Relaxed structures: WMoCSi

One point defect at a time was put into WMoCSi: C vacancy; Si vacancy; W vacancy. The perfect cell has 36 atoms. Its lattice was held, and the atoms relaxed.

WMoCSi (P3m1), relaxed in r2SCAN (VASP):
{"group": "P3m1", "cell": {"a": 2.987, "c": 6.499}, "sites": [["C", "1c", "2/3", "1/3", 0.2508], ["Mo", "1a", 0, 0, 0.0327], ["Si", "1c", "2/3", "1/3", 0.7531], ["W", "1a", 0, 0, 0.4634]]}

A neutral C vacancy in WMoCSi (P3m1), 36-atom cell, relaxed in r2SCAN (VASP):
{"group": "R3m", "cell": {"a": 8.961, "c": 19.497}, "sites": [["C", "3a", 0, 0, 0.4721], ["C", "3a", 0, 0, 0.8053], ["C", "18c", 0.0001, 0.3328, 0.8054], ["Mo", "9b", 0.1004, 0.5502, 0.8771], ["Mo", "9b", 0.1097, 0.5548, 0.2108], ["Mo", "9b", 0.1098, 0.2196, 0.8779], ["Si", "3a", 0, 0, 0.3002], ["Si", "3a", 0, 0, 0.6376], ["Si", "3a", 0, 0, 0.976], ["Si", "18c", 0.0016, 0.3346, 0.9713], ["W", "9b", 0.0985, 0.5492, 0.7353], ["W", "9b", 0.1099, 0.2197, 0.4013], ["W", "9b", 0.1109, 0.5554, 0.401]]}

A neutral C vacancy in WMoCSi (P3m1), 36-atom cell, relaxed in PBEsol (VASP):
{"group": "R3m", "cell": {"a": 8.892, "c": 19.514}, "sites": [["C", "3a", 0, 0, 0.4727], ["C", "3a", 0, 0, 0.8052], ["C", "18c", 0.0009, 0.3339, 0.4724], ["Mo", "9b", 0.102, 0.551, 0.8762], ["Mo", "9b", 0.1099, 0.5549, 0.2103], ["Mo", "9b", 0.1102, 0.2204, 0.877], ["Si", "3a", 0, 0, 0.301], ["Si", "3a", 0, 0, 0.6379], ["Si", "3a", 0, 0, 0.9745], ["Si", "18c", 0.0024, 0.3347, 0.9713], ["W", "9b", 0.1015, 0.5507, 0.736], ["W", "9b", 0.1102, 0.2203, 0.4019], ["W", "9b", 0.1106, 0.5553, 0.4013]]}

A neutral Si vacancy in WMoCSi (P3m1), 36-atom cell, relaxed in r2SCAN (VASP):
{"group": "R3m", "cell": {"a": 8.961, "c": 19.497}, "sites": [["C", "3a", 0, 0, 0.1443], ["C", "3a", 0, 0, 0.4702], ["C", "3a", 0, 0, 0.8021], ["C", "18c", 0.0001, 0.3331, 0.1387], ["Mo", "9b", 0.1061, 0.2121, 0.8744], ["Mo", "9b", 0.1079, 0.554, 0.8804], ["Mo", "9b", 0.1094, 0.5547, 0.2106], ["Si", "3a", 0, 0, 0.3049], ["Si", "3a", 0, 0, 0.6369], ["Si", "18c", 0.0037, 0.3217, 0.9713], ["W", "9b", 0.1062, 0.2125, 0.0713], ["W", "9b", 0.109, 0.5545, 0.0664], ["W", "9b", 0.1092, 0.5546, 0.4002]]}

A neutral W vacancy in WMoCSi (P3m1), 36-atom cell, relaxed in r2SCAN (VASP):
{"group": "R3m", "cell": {"a": 8.961, "c": 19.497}, "sites": [["C", "9b", 0.2163, 0.4327, 0.9186], ["C", "9b", 0.2208, 0.4416, 0.2493], ["C", "9b", 0.2221, 0.1111, 0.9159], ["Mo", "3a", 0, 0, 0.313], ["Mo", "3a", 0, 0, 0.6551], ["Mo", "3a", 0, 0, 0.9874], ["Mo", "18c", 0.0002, 0.3314, 0.9885], ["Si", "9b", 0.2019, 0.101, 0.0867], ["Si", "9b", 0.2159, 0.108, 0.4152], ["Si", "9b", 0.2218, 0.4437, 0.4158], ["W", "3a", 0, 0, 0.5133], ["W", "3a", 0, 0, 0.8442], ["W", "18c", 0.0013, 0.3346, 0.512]]}
